Relaxed structures: Cr3Al

In Cr3Al, every Al atom was replaced by In or Sn. Each began in the structure of Cr3Al, and the atoms and the lattice relaxed within its symmetry.

Cr3Al (Pm-3n), relaxed in r2SCAN (VASP):
{"group": "Pm-3n", "cell": {"a": 4.551}, "sites": [["Al", "2a", 0, 0, 0], ["Cr", "6c", 0, 0.5, 0.25]]}

Cr3Al (Pm-3n), relaxed in PBEsol (VASP):
{"group": "Pm-3n", "cell": {"a": 4.543}, "sites": [["Al", "2a", 0, 0, 0], ["Cr", "6c", 0, 0.5, 0.25]]}

Cr3Al (Pm-3n), relaxed in WC (GPAW):
{"group": "Pm-3n", "cell": {"a": 4.554}, "sites": [["Al", "2a", 0, 0, 0], ["Cr", "6c", 0, 0.5, 0.25]]}

Cr3Al (Pm-3n), relaxed in BEEF-vdW (VASP):
{"group": "Pm-3n", "cell": {"a": 4.596}, "sites": [["Al", "2a", 0, 0, 0], ["Cr", "6c", 0, 0.5, 0.25]]}

Cr3Al (Pm-3n), relaxed in LAK (VASP):
{"group": "Pm-3n", "cell": {"a": 4.606}, "sites": [["Al", "2a", 0, 0, 0], ["Cr", "6c", 0, 0.5, 0.25]]}

Cr3In (Pm-3n), unstable to distortion according to a learned potential, relaxed in PBEsol (VASP):
{"group": "Pm-3n", "cell": {"a": 4.729}, "sites": [["Cr", "6c", 0, 0.5, 0.25], ["In", "2a", 0, 0, 0]]}

Cr3In (Pm-3n), unstable to distortion according to a learned potential, relaxed in WC (GPAW):
{"group": "Pm-3n", "cell": {"a": 4.737}, "sites": [["Cr", "6c", 0, 0.5, 0.25], ["In", "2a", 0, 0, 0]]}

Cr3In (Pm-3n), unstable to distortion according to a learned potential, relaxed in BEEF-vdW (VASP):
{"group": "Pm-3n", "cell": {"a": 4.802}, "sites": [["Cr", "6c", 0, 0.5, 0.25], ["In", "2a", 0, 0, 0]]}

Cr3In (Pm-3n), unstable to distortion according to a learned potential, relaxed in LAK (VASP):
{"group": "Pm-3n", "cell": {"a": 4.823}, "sites": [["Cr", "6c", 0, 0.5, 0.25], ["In", "2a", 0, 0, 0]]}

Cr3Sn (Pm-3n), relaxed in r2SCAN (VASP):
{"group": "Pm-3n", "cell": {"a": 4.752}, "sites": [["Cr", "6c", 0, 0.5, 0.25], ["Sn", "2a", 0, 0, 0]]}

Cr3Sn (Pm-3n), relaxed in WC (GPAW):
{"group": "Pm-3n", "cell": {"a": 4.74}, "sites": [["Cr", "6c", 0, 0.5, 0.25], ["Sn", "2a", 0, 0, 0]]}

Cr3Sn (Pm-3n), relaxed in BEEF-vdW (VASP):
{"group": "Pm-3n", "cell": {"a": 4.797}, "sites": [["Cr", "6c", 0, 0.5, 0.25], ["Sn", "2a", 0, 0, 0]]}

Cr3Sn (Pm-3n), relaxed in LAK (VASP):
{"group": "Pm-3n", "cell": {"a": 4.813}, "sites": [["Cr", "6c", 0, 0.5, 0.25], ["Sn", "2a", 0, 0, 0]]}

Cr3Sn (Pm-3n), held on the lattice of Cr3Al, spin-polarized, relaxed in r2SCAN (VASP):
{"group": "Pm-3n", "cell": {"a": 4.551}, "sites": [["Cr", "6c", 0, 0.5, 0.25], ["Sn", "2a", 0, 0, 0]]}

Cr3Sn (Pm-3n), held on the lattice of Cr3Al, spin-polarized, relaxed in PBEsol (VASP):
{"group": "Pm-3n", "cell": {"a": 4.543}, "sites": [["Cr", "6c", 0, 0.5, 0.25], ["Sn", "2a", 0, 0, 0]]}

Cr3Sn (Pm-3n), held on the lattice of Cr3Al, spin-polarized, relaxed in WC (GPAW):
{"group": "Pm-3n", "cell": {"a": 4.554}, "sites": [["Cr", "6c", 0, 0.5, 0.25], ["Sn", "2a", 0, 0, 0]]}

Cr3Sn (Pm-3n), held on the lattice of Cr3Al, spin-polarized, relaxed in BEEF-vdW (VASP):
{"group": "Pm-3n", "cell": {"a": 4.596}, "sites": [["Cr", "6c", 0, 0.5, 0.25], ["Sn", "2a", 0, 0, 0]]}

Cr3Sn (Pm-3n), held on the lattice of Cr3Al, spin-polarized, relaxed in LAK (VASP):
{"group": "Pm-3n", "cell": {"a": 4.606}, "sites": [["Cr", "6c", 0, 0.5, 0.25], ["Sn", "2a", 0, 0, 0]]}
